Relaxed structures: Sn2MoSiO6

In Sn2MoSiO6, a fraction x of the Sn atoms was replaced by Ge. Every composition used one cell of 10 atoms with 2 of these sites, and the atoms and the lattice relaxed.

Sn2MoSiO6 (R3), spin-polarized, relaxed in rVV10:
{"group": "R3", "cell": {"a": 5.103, "c": 20.201}, "sites": [["Mo", "3a", 0, 0, 0.667], ["O", "9b", 0.0132, 0.3007, 0.384], ["O", "9b", 0.0145, 0.7125, 0.2825], ["Si", "3a", 0, 0, 0.3333], ["Sn", "3a", 0, 0, 0.1085], ["Sn", "3a", 0, 0, 0.8919]]}

SnGeMoSiO6 (R3), spin-polarized, relaxed in rVV10:
{"group": "R3", "cell": {"a": 5.059, "c": 19.523}, "sites": [["Ge", "3a", 0, 0, 0.1035], ["Mo", "3a", 0, 0, 0.6695], ["O", "9b", 0.0207, 0.7154, 0.2818], ["O", "9b", 0.0368, 0.3644, 0.0534], ["Si", "3a", 0, 0, 0.3336], ["Sn", "3a", 0, 0, 0.8878]]}

Ge2MoSiO6 (R3), spin-polarized, relaxed in rVV10 (doubtful: two programs disagree under rVV10):
{"group": "R3", "cell": {"a": 5.02, "c": 18.87}, "sites": [["Ge", "3a", 0, 0, 0.107], ["Ge", "3a", 0, 0, 0.8926], ["Mo", "3a", 0, 0, 0.3331], ["O", "9b", 0.0337, 0.6682, 0.3878], ["O", "9b", 0.0344, 0.3666, 0.2791], ["Si", "3a", 0, 0, 0.6667]]}
